Relaxed structures: MgHgZn4Te6

The amount of Al in MgHgZn4Te6 was varied, by putting it in place of one Zn atom (site 1 of 4) in cells of 36, 24 and 12 atoms. In each cell the atoms and the lattice relaxed.

MgHgZn4Te6 (Cm), relaxed in PBEsol (our DFT code):
{"group": "Cm", "cell": {"a": 16.286, "b": 4.365, "c": 10.452, "beta": 105.67}, "sites": [["Hg", "2a", 0.1108, 0, 0.2221], ["Mg", "2a", 0.0555, 0, 0.6144], ["Te", "2a", 0.0964, 0.5, 0.0504], ["Te", "2a", 0.1617, 0.5, 0.6828], ["Te", "2a", 0.2701, 0, 0.4114], ["Te", "2a", 0.3187, 0, 0.0156], ["Te", "2a", 0.4271, 0.5, 0.7443], ["Te", "2a", 0.4769, 0.5, 0.3427], ["Zn", "2a", 0.2255, 0.5, 0.9421], ["Zn", "2a", 0.282, 0.5, 0.5581], ["Zn", "2a", 0.3848, 0, 0.2748], ["Zn", "2a", 0.4404, 0, 0.8913]]}

MgHgZn4Te6 (Cm), relaxed in r2SCAN+D3(BJ) (our DFT code):
{"group": "Cm", "cell": {"a": 16.323, "b": 4.37, "c": 10.471, "beta": 105.73}, "sites": [["Hg", "2a", 0.1106, 0, 0.2227], ["Mg", "2a", 0.0554, 0, 0.6146], ["Te", "2a", 0.0966, 0.5, 0.0501], ["Te", "2a", 0.1608, 0.5, 0.6821], ["Te", "2a", 0.2703, 0, 0.4116], ["Te", "2a", 0.3191, 0, 0.0154], ["Te", "2a", 0.4275, 0.5, 0.7434], ["Te", "2a", 0.4771, 0.5, 0.344], ["Zn", "2a", 0.2256, 0.5, 0.9418], ["Zn", "2a", 0.2816, 0.5, 0.5584], ["Zn", "2a", 0.3849, 0, 0.2749], ["Zn", "2a", 0.4406, 0, 0.8909]]}

MgHgZn4Te6 (Cm), relaxed in HSE06 (our DFT code):
{"group": "Cm", "cell": {"a": 16.45, "b": 4.418, "c": 10.563, "beta": 105.64}, "sites": [["Hg", "2a", 0.1106, 0, 0.2218], ["Mg", "2a", 0.0557, 0, 0.6142], ["Te", "2a", 0.0965, 0.5, 0.0523], ["Te", "2a", 0.1601, 0.5, 0.6825], ["Te", "2a", 0.2693, 0, 0.4108], ["Te", "2a", 0.3191, 0, 0.0154], ["Te", "2a", 0.4277, 0.5, 0.7427], ["Te", "2a", 0.478, 0.5, 0.3442], ["Zn", "2a", 0.2255, 0.5, 0.9423], ["Zn", "2a", 0.2812, 0.5, 0.5581], ["Zn", "2a", 0.3854, 0, 0.2755], ["Zn", "2a", 0.441, 0, 0.8902]]}

MgHgZn4Te6 (Cm), relaxed in LDA (CP2K):
{"group": "Cm", "cell": {"a": 16.196, "b": 4.338, "c": 10.387, "beta": 105.72}, "sites": [["Hg", "2a", 0.1111, 0, 0.222], ["Mg", "2a", 0.0554, 0, 0.6147], ["Te", "2a", 0.0963, 0.5, 0.0498], ["Te", "2a", 0.1622, 0.5, 0.683], ["Te", "2a", 0.2704, 0, 0.4116], ["Te", "2a", 0.3186, 0, 0.0158], ["Te", "2a", 0.4267, 0.5, 0.7446], ["Te", "2a", 0.4767, 0.5, 0.3421], ["Zn", "2a", 0.2256, 0.5, 0.9426], ["Zn", "2a", 0.282, 0.5, 0.5576], ["Zn", "2a", 0.3847, 0, 0.2748], ["Zn", "2a", 0.4401, 0, 0.8915]]}

Al substituting for Zn (site 1 of 4) in MgHgZn4Te6 (Cm), 8.33% Al, relaxed in r2SCAN (our DFT code):
36
Lattice="8.2304 -6.6178 0.0599 8.2304 6.6178 0.0599 -2.8241 0 10.1708" pbc="T T T"
Zn 4.37 0 0.632
Zn 12.612 -2.242 0.696
Zn 12.612 2.242 0.696
Zn 8.917 -4.416 1.185
Zn 8.872 0 1.178
Zn 8.917 4.416 1.185
Te 0.48 0 2.614
Te 8.709 -2.204 2.67
Te 8.709 2.204 2.67
Te 4.677 -4.422 3.282
Te 4.69 0 3.269
Te 4.677 4.422 3.282
Mg 6.224 -2.205 3.956
Mg 14.467 0 4.03
Mg 6.224 2.205 3.956
Zn 2.333 0 4.493
Zn 10.543 -2.23 4.562
Zn 10.543 2.23 4.562
Te 2.116 -2.197 5.978
Te 2.116 2.197 5.978
Te 10.361 0 6.08
Te 6.759 -2.204 6.737
Te -1.474 0 6.662
Te 6.759 2.204 6.737
Zn 8.098 -4.436 7.443
Al 8.058 0 7.415
Zn 8.098 4.436 7.443
Hg 4.12 -2.215 7.98
Hg 4.12 2.215 7.98
Hg 12.463 0 8.071
Te 3.978 0 9.729
Te 3.989 -4.414 9.752
Te 3.989 4.414 9.752
Te 0.214 -2.201 10.025
Te 0.214 2.201 10.025
Te 8.446 0 10.066

Al substituting for Zn (site 1 of 4) in MgHgZn4Te6 (Cm), 8.33% Al, relaxed in PBEsol (our DFT code):
36
Lattice="8.1604 -6.5705 0.0602 8.1604 6.5705 0.0602 -2.7991 0 10.0941" pbc="T T T"
Zn 4.335 0 0.624
Zn 12.503 -2.224 0.691
Zn 12.503 2.224 0.691
Zn 8.845 -4.385 1.171
Zn 8.801 0 1.167
Zn 8.845 4.385 1.171
Te 8.641 -2.191 2.64
Te 0.484 0 2.584
Te 8.641 2.191 2.64
Te 4.64 0 3.24
Te 4.625 -4.393 3.253
Te 4.625 4.393 3.253
Mg 6.172 -2.191 3.927
Mg 6.172 2.191 3.927
Mg 14.349 0 4.006
Zn 10.446 -2.214 4.532
Zn 2.309 0 4.464
Zn 10.446 2.214 4.532
Te 2.102 -2.181 5.937
Te 2.102 2.181 5.937
Te 10.285 0 6.03
Te -1.465 0 6.629
Te 6.693 -2.202 6.698
Te 6.693 2.202 6.698
Zn 8.033 -4.406 7.395
Al 7.987 0 7.368
Zn 8.033 4.406 7.395
Hg 4.09 -2.201 7.92
Hg 4.09 2.201 7.92
Hg 12.346 0 8.01
Te 3.947 0 9.643
Te 3.955 -4.383 9.671
Te 3.955 4.383 9.671
Te 0.22 -2.185 9.951
Te 8.383 0 10.006
Te 0.22 2.185 9.951

Al substituting for Zn (site 1 of 4) in MgHgZn4Te6 (Cm), 8.33% Al, relaxed in HSE06 (our DFT code):
36
Lattice="8.2691 -6.6491 0.029 8.2691 6.6491 0.029 -2.8757 0 10.1903" pbc="T T T"
Zn 12.669 -2.257 0.643
Zn 4.377 0 0.616
Zn 12.669 2.257 0.643
Zn 8.882 0 1.143
Zn 8.919 -4.434 1.156
Zn 8.919 4.434 1.156
Te 8.734 -2.211 2.644
Te 0.466 0 2.617
Te 8.734 2.211 2.644
Te 4.697 -4.442 3.272
Te 4.705 0 3.264
Te 4.697 4.442 3.272
Mg 6.247 -2.21 3.927
Mg 6.247 2.21 3.927
Mg 14.53 0 3.971
Zn 10.587 -2.239 4.537
Zn 2.332 0 4.504
Zn 10.587 2.239 4.537
Te 2.119 -2.211 5.997
Te 2.119 2.211 5.997
Te 10.376 0 6.06
Te 6.77 -2.194 6.718
Te -1.496 0 6.665
Te 6.77 2.194 6.718
Zn 8.125 -4.454 7.419
Al 8.087 0 7.385
Zn 8.125 4.454 7.419
Hg 4.15 -2.222 7.977
Hg 12.517 0 8.019
Hg 4.15 2.222 7.977
Te 3.947 -4.434 9.711
Te 3.931 0 9.694
Te 3.947 4.434 9.711
Te 0.153 -2.212 10.046
Te 8.427 0 10.037
Te 0.153 2.212 10.046

Al substituting for Zn (site 1 of 4) in MgHgZn4Te6 (Cm), 12.5% Al, relaxed in r2SCAN (our DFT code):
24
Lattice="-8.2821 2.2081 -0.0486 -0.007 8.8062 0.014 2.8545 -4.4215 -10.1644" pbc="T T T"
Zn -1.008 -2.171 -9.581
Zn -1.008 2.139 -9.555
Zn -4.752 0 -9.06
Zn -4.781 4.389 -9.127
Te -4.937 2.219 -7.599
Te -4.961 6.572 -7.603
Te -0.729 -2.22 -6.939
Te -0.717 2.183 -6.907
Mg 0.859 -0.031 -6.27
Mg 0.842 4.399 -6.25
Zn -3.103 2.239 -5.725
Zn -3.11 6.536 -5.734
Te -3.399 -0.025 -4.318
Te -3.257 4.393 -4.186
Te -6.881 2.209 -3.541
Te -6.938 6.592 -3.505
Al -5.614 8.806 -2.88
Zn -5.511 4.399 -2.808
Hg -1.299 0.042 -2.325
Hg -1.259 4.406 -2.156
Te -1.46 6.632 -0.475
Te -1.433 2.204 -0.433
Te -5.244 4.408 -0.168
Te -5.221 8.807 -0.217

Al substituting for Zn (site 1 of 4) in MgHgZn4Te6 (Cm), 12.5% Al, relaxed in PBEsol (our DFT code):
24
Lattice="-8.2025 2.1916 -0.0354 0.0007 8.7687 -0.0153 2.8485 -4.3666 -10.0573" pbc="T T T"
Zn -0.987 -2.145 -9.485
Zn -0.993 2.167 -9.467
Zn -4.688 0.011 -8.997
Zn -4.707 4.391 -9.013
Te -4.87 2.206 -7.534
Te -4.879 6.587 -7.55
Te -0.722 -2.178 -6.865
Te -0.701 2.203 -6.848
Mg 0.864 -0.002 -6.216
Mg 0.858 4.413 -6.227
Zn -3.057 2.227 -5.66
Zn -3.066 6.554 -5.672
Te -3.271 0.009 -4.2
Te -3.259 4.395 -4.189
Te -6.856 2.222 -3.47
Te -6.829 6.58 -3.49
Al -5.531 8.79 -2.853
Zn -5.468 4.393 -2.791
Hg -1.25 -0.009 -2.174
Hg -1.223 4.384 -2.247
Te -1.433 2.22 -0.479
Te -1.447 6.552 -0.486
Te -5.185 4.382 -0.178
Te -5.167 8.762 -0.204

Al substituting for Zn (site 1 of 4) in MgHgZn4Te6 (Cm), 12.5% Al, relaxed in HSE06 (our DFT code):
24
Lattice="-8.3 2.2266 -0.0377 -0.0118 8.8622 0.01 2.8775 -4.4466 -10.1841" pbc="T T T"
Zn -1.003 -2.185 -9.607
Zn -1.009 2.159 -9.582
Zn -4.775 0.005 -9.067
Zn -4.803 4.423 -9.122
Te -4.944 2.233 -7.596
Te -4.971 6.624 -7.601
Te -0.715 -2.235 -6.953
Te -0.709 2.199 -6.92
Mg 0.861 -0.03 -6.298
Mg 0.843 4.427 -6.272
Zn -3.102 2.247 -5.703
Zn -3.108 6.601 -5.722
Te -3.361 -0.02 -4.257
Te -3.259 4.433 -4.184
Te -6.88 2.202 -3.56
Te -6.941 6.641 -3.518
Al -5.622 8.854 -2.885
Zn -5.527 4.424 -2.81
Hg -1.229 0.052 -2.296
Hg -1.239 4.454 -2.179
Te -1.447 2.238 -0.472
Te -1.476 6.682 -0.506
Te -5.273 4.434 -0.16
Te -5.255 8.862 -0.223

Al substituting for Zn (site 1 of 4) in MgHgZn4Te6 (Cm), 25% Al, relaxed in r2SCAN (our DFT code):
12
Lattice="0 -4.4709 0 -8.2921 2.2355 -0.0946 2.8026 0 -10.1" pbc="T T T"
Zn -1.041 -2.235 -9.517
Zn -4.815 0 -9.081
Te -4.987 -2.235 -7.62
Te -0.776 -2.235 -6.867
Mg 0.804 0 -6.267
Zn -3.196 -2.235 -5.712
Te -3.349 0 -4.26
Te -6.881 -2.235 -3.564
Al -5.611 0 -2.916
Hg -1.289 0 -2.203
Te -1.433 -2.235 -0.44
Te -5.209 0 -0.243

Al substituting for Zn (site 1 of 4) in MgHgZn4Te6 (Cm), 25% Al, relaxed in PBEsol (our DFT code):
12
Lattice="0 -4.4439 0 -8.2043 2.222 -0.1021 2.7629 0 -10.0199" pbc="T T T"
Zn -1.038 -2.222 -9.448
Zn -4.75 0 -9.019
Te -4.939 -2.222 -7.581
Te -0.791 -2.222 -6.824
Mg 0.781 0 -6.226
Zn -3.183 -2.222 -5.664
Te -3.295 0 -4.225
Te -6.843 -2.222 -3.537
Al -5.563 0 -2.891
Hg -1.287 0 -2.176
Te -1.402 -2.222 -0.452
Te -5.131 0 -0.234

Al substituting for Zn (site 1 of 4) in MgHgZn4Te6 (Cm), 25% Al, relaxed in r2SCAN+D3(BJ) (our DFT code):
12
Lattice="0 -4.4442 0 -8.2416 2.2221 -0.0954 2.7838 0 -10.0291" pbc="T T T"
Zn -1.034 -2.222 -9.449
Zn -4.78 0 -9.02
Te -4.959 -2.222 -7.57
Te -0.771 -2.222 -6.815
Mg 0.8 0 -6.223
Zn -3.178 -2.222 -5.671
Te -3.333 0 -4.231
Te -6.848 -2.222 -3.54
Al -5.584 0 -2.893
Hg -1.286 0 -2.197
Te -1.421 -2.222 -0.441
Te -5.17 0 -0.237

Al substituting for Zn (site 1 of 4) in MgHgZn4Te6 (Cm), 25% Al, relaxed in HSE06 (our DFT code):
12
Lattice="0 -4.5186 0 -8.2946 2.2593 -0.0667 2.8372 0 -10.0802" pbc="T T T"
Zn -1.028 -2.259 -9.503
Zn -4.815 0 -9.034
Te -4.978 -2.259 -7.581
Te -0.732 -2.259 -6.843
Mg 0.823 0 -6.239
Zn -3.161 -2.259 -5.671
Te -3.314 0 -4.214
Te -6.865 -2.259 -3.51
Al -5.612 0 -2.899
Hg -1.24 0 -2.189
Te -1.451 -2.259 -0.492
Te -5.228 0 -0.219

Al substituting for Zn (site 1 of 4) in MgHgZn4Te6 (Cm), 25% Al, relaxed in LDA (CP2K):
12
Lattice="0 -4.4222 0 -8.1532 2.2111 -0.0981 2.7496 0 -9.9415" pbc="T T T"
Zn -1.034 -2.211 -9.38
Zn -4.71 0 -8.953
Te -4.898 -2.211 -7.527
Te -0.788 -2.211 -6.771
Mg 0.785 0 -6.176
Zn -3.163 -2.211 -5.612
Te -3.278 0 -4.191
Te -6.803 -2.211 -3.489
Al -5.529 0 -2.868
Hg -1.28 0 -2.155
Te -1.394 -2.211 -0.449
Te -5.094 0 -0.23
